Relaxed structures: HfSiC2

One point defect at a time was put into HfSiC2: C vacancy (next to 3 Hf and 1 Si); Si vacancy; Si-on-Hf antisite. The perfect cell has 28 atoms. Its lattice was held, and the atoms relaxed.

A neutral Si-on-Hf antisite in HfSiC2 (R3m), 28-atom cell, relaxed in PBE (GPAW):
{"group": "R3", "cell": {"a": 8.774, "c": 16.825}, "sites": [["C", "3a", 0, 0, 0.2769], ["C", "3a", 0, 0, 0.781], ["C", "9b", 0.0462, 0.8087, 0.4608], ["C", "9b", 0.0514, 0.8128, 0.9402], ["C", "9b", 0.14, 0.4299, 0.7955], ["C", "9b", 0.1571, 0.4484, 0.2796], ["Hf", "9b", 0.0498, 0.8082, 0.3283], ["Hf", "9b", 0.1441, 0.426, 0.6617], ["Si", "3a", 0, 0, 0.1631], ["Si", "3a", 0, 0, 0.6572], ["Si", "9b", 0.049, 0.8102, 0.8263], ["Si", "9b", 0.1454, 0.4322, 0.1648]]}
